Relaxed structures: Ba2AuSi

Films of Ba2AuSi with (11-20) faces were cut to different thicknesses. Each has the bulk's composition, and bare surfaces. Indices refer to the conventional cell of the ordered crystal (R3m). The in-plane lattice was held at the bulk's, and all atoms relaxed.

The (11-20) surface of Ba2AuSi (R3m), 4.4 Å film, relaxed in r2SCAN:
8
Lattice="9.282 0.0061 0 -2.2171 7.5289 0 0 0 15.2217" pbc="T T F"
Ba 4.016 2.488 6.363
Ba 7.989 3.766 6.407
Si 5.202 5.718 6.467
Au 6.76 0.541 6.713
Au 5.651 4.306 8.508
Si 6.31 1.953 8.755
Ba 6.881 7.531 8.815
Ba 2.908 6.252 8.859

The (11-20) surface of Ba2AuSi (R3m), 4.4 Å film, relaxed in PBEsol:
8
Lattice="9.081 0 0 -2.174 7.3825 0 0 0 15.2217" pbc="T T F"
Ba 3.943 2.439 6.369
Ba 7.801 3.671 6.415
Si 5.082 5.593 6.453
Au 6.614 0.548 6.68
Au 5.527 4.24 8.542
Si 6.169 1.902 8.769
Ba 6.714 7.362 8.807
Ba 2.856 6.13 8.853

The (11-20) surface of Ba2AuSi (R3m), 6.7 Å film, relaxed in r2SCAN:
12
Lattice="9.282 0.0061 0 -2.2171 7.5289 0 0 0 17.4434" pbc="T T F"
Ba 4.066 2.556 6.373
Ba 7.931 3.761 6.404
Si 5.241 5.629 6.428
Au 6.77 0.458 6.764
Ba -0.007 0.032 8.722
Si 6.307 2.037 8.722
Au 5.599 4.477 8.722
Ba 2.706 6.174 8.722
Au 6.77 0.458 10.679
Ba 7.931 3.761 11.039
Si 5.241 5.629 11.016
Ba 4.066 2.556 11.07

The (11-20) surface of Ba2AuSi (R3m), 6.7 Å film, relaxed in PBEsol:
12
Lattice="9.081 0 0 -2.174 7.3825 0 0 0 17.4434" pbc="T T F"
Ba 3.96 2.492 6.396
Ba 7.774 3.664 6.428
Si 5.129 5.512 6.434
Au 6.617 0.471 6.743
Ba -0.009 0.04 8.722
Si 6.163 1.981 8.722
Au 5.478 4.391 8.722
Ba 2.647 6.065 8.722
Au 6.617 0.471 10.701
Ba 3.96 2.492 11.047
Ba 7.774 3.664 11.016
Si 5.129 5.512 11.01

The (11-20) surface of Ba2AuSi (R3m), 8.9 Å film, relaxed in r2SCAN:
16
Lattice="9.282 0.0061 0 -2.2171 7.5289 0 0 0 19.6651" pbc="T T F"
Ba 4.07 2.603 6.343
Ba 7.917 3.668 6.369
Si 5.28 5.63 6.454
Au 6.778 0.445 6.726
Ba 9.244 0.044 8.736
Si 6.306 1.955 8.723
Au 5.618 4.427 8.743
Ba 2.722 6.253 8.715
Au 6.726 0.663 10.922
Ba 8.136 3.808 10.93
Si 5.197 5.72 10.942
Ba 3.83 2.489 10.95
Au 5.67 4.21 12.94
Si 6.388 1.865 13.211
Ba 2.961 6.367 13.322
Ba 6.809 7.432 13.296

The (11-20) surface of Ba2AuSi (R3m), 8.9 Å film, relaxed in PBEsol:
16
Lattice="9.081 0 0 -2.174 7.3825 0 0 0 19.6651" pbc="T T F"
Ba 3.976 2.517 6.388
Ba 7.76 3.586 6.414
Si 5.155 5.51 6.475
Au 6.626 0.455 6.729
Ba -0.015 0.049 8.741
Si 6.171 1.91 8.748
Ba 2.634 6.131 8.722
Au 5.493 4.343 8.75
Au 6.58 0.651 10.915
Ba 3.721 2.44 10.944
Ba -1.102 3.741 10.924
Si 5.084 5.602 10.917
Au 5.539 4.146 12.936
Si 6.242 1.819 13.19
Ba 2.889 6.208 13.277
Ba 6.673 7.278 13.251
